Relaxed structures: WPt6Al6

One point defect at a time was put into WPt6Al6: Al vacancy (site 1 of 4); Al vacancy (site 2 of 4); Al vacancy (site 4 of 4). The perfect cell has 26 atoms. Its lattice was held, and the atoms relaxed.

A neutral Al vacancy (site 1 of 4) in WPt6Al6 (Cm), 26-atom cell, relaxed in PBEsol (VASP):
25
Lattice="0.7319 -3.8497 -5.3238 0.7319 3.8497 -5.3238 10.2754 0 -1.4607" pbc="T T T"
W 1.451 0 -10.544
Pt 10.184 0 -9.471
Al 9.401 -1.999 -7.993
Al 9.401 1.999 -7.993
Pt 6.86 -1.786 -7.652
Pt 6.86 1.786 -7.652
Al 4.345 -1.765 -7.202
Al 4.345 1.765 -7.202
Pt 1.677 -1.881 -6.846
Pt 1.677 1.881 -6.846
Pt 8.636 0 -6.557
W 5.939 0 -5.832
Al 3.063 0 -5.548
Al 9.989 -1.661 -5.309
Al 9.989 1.661 -5.309
Pt 7.377 -1.918 -4.846
Pt 7.377 1.918 -4.846
Al 4.912 -2.254 -4.522
Al 4.912 2.254 -4.522
Pt 2.269 -2.036 -4.087
Pt 2.269 2.036 -4.087
Pt 4.336 0 -3.288
Al 1.791 0 -2.784
Al 7.297 0 -1.096
Pt 2.76 0 -0.466

A neutral Al vacancy (site 2 of 4) in WPt6Al6 (Cm), 26-atom cell, relaxed in PBEsol (VASP):
25
Lattice="0.7319 -3.8497 -5.3238 0.7319 3.8497 -5.3238 10.2754 0 -1.4607" pbc="T T T"
Al 8.886 0.002 -11.591
W 1.502 0.003 -10.514
Pt 10.127 0.006 -9.326
Al 7.579 0.015 -8.833
Al 9.432 -2.119 -7.965
Al 9.403 2.114 -7.956
Pt 6.84 -2.001 -7.596
Pt 6.751 1.981 -7.539
Al 4.305 -1.796 -7.233
Pt 1.682 -1.9 -6.893
Pt 1.643 1.902 -6.843
Pt 8.674 -0.004 -6.54
W 5.923 -0.032 -6.023
Al 3.117 0.063 -5.674
Al 10.036 -1.681 -5.285
Al 10.025 1.692 -5.296
Pt 7.404 -1.798 -4.831
Pt 7.395 1.811 -4.829
Al 4.858 2.101 -4.733
Al 4.823 -2.158 -4.489
Pt 2.261 -1.949 -4.154
Pt 2.293 2.01 -4.114
Pt 4.326 -0.001 -3.301
Al 1.862 -0.04 -2.759
Pt 2.76 0.029 -0.445

A neutral Al vacancy (site 4 of 4) in WPt6Al6 (Cm), 26-atom cell, relaxed in PBEsol (VASP):
25
Lattice="0.7319 -3.8497 -5.3238 0.7319 3.8497 -5.3238 10.2754 0 -1.4607" pbc="T T T"
Al 8.895 -0.056 -11.573
W 1.503 0.018 -10.527
Pt 10.126 0.001 -9.312
Al 7.48 -0.099 -8.854
Al 9.405 -2.126 -7.957
Al 9.436 2.083 -7.954
Pt 6.819 1.936 -7.571
Pt 6.837 -2.066 -7.512
Al 4.321 -1.705 -7.345
Al 4.342 1.882 -7.171
Pt 1.667 -1.867 -6.878
Pt 1.704 1.923 -6.898
Pt 8.643 -0.023 -6.541
W 5.901 -0.009 -5.928
Al 3.079 0.03 -5.607
Al 10.012 -1.692 -5.294
Al 10.001 1.695 -5.295
Pt 7.389 -1.864 -4.797
Pt 7.382 1.758 -4.794
Al 4.847 -2.14 -4.597
Pt 2.282 2.025 -4.163
Pt 2.306 -2.013 -4.114
Pt 4.374 0.07 -3.378
Al 1.834 0.034 -2.836
Pt 2.744 0.041 -0.528
